Relaxed structures: ZrTiN2

A uniaxial stress strained ZrTiN2 along [11-20]. Positive strain is tensile. Indices refer to the conventional cell of the ordered crystal (R-3m). On the cubic axes of the simpler crystal in which Ti and Zr aren't told apart, [11-20] is of the type <110>. The atoms and the rest of the lattice relaxed, so that the only stress is the imposed one.

ZrTiN2 (R-3m), -1.2% uniaxial strain along [11-20], relaxed in PBE (VASP):
{"group": "C2/m", "cell": {"a": 5.45, "b": 3.102, "c": 5.43, "beta": 109.4}, "sites": [["N", "4i", 0.2439, 0, 0.7334], ["Ti", "2d", 0, 0.5, 0.5], ["Zr", "2a", 0, 0, 0]]}

ZrTiN2 (R-3m), -2.4% uniaxial strain along [11-20], relaxed in PBE (VASP):
{"group": "C2/m", "cell": {"a": 5.462, "b": 3.064, "c": 5.446, "beta": 109.23}, "sites": [["N", "4i", 0.2431, 0, 0.7328], ["Ti", "2d", 0, 0.5, 0.5], ["Zr", "2a", 0, 0, 0]]}

ZrTiN2 (R-3m), -3.6% uniaxial strain along [11-20], relaxed in PBE (VASP):
{"group": "C2/m", "cell": {"a": 5.474, "b": 3.027, "c": 5.462, "beta": 109.04}, "sites": [["N", "4i", 0.2424, 0, 0.7321], ["Ti", "2d", 0, 0.5, 0.5], ["Zr", "2a", 0, 0, 0]]}

ZrTiN2 (R-3m), -3.6% uniaxial strain along [11-20], other dimensions held, relaxed in PBE (VASP):
{"group": "C2/m", "cell": {"a": 5.438, "b": 3.027, "c": 5.414, "beta": 109.56}, "sites": [["N", "4i", 0.2424, 0, 0.7318], ["Ti", "2d", 0, 0.5, 0.5], ["Zr", "2a", 0, 0, 0]]}
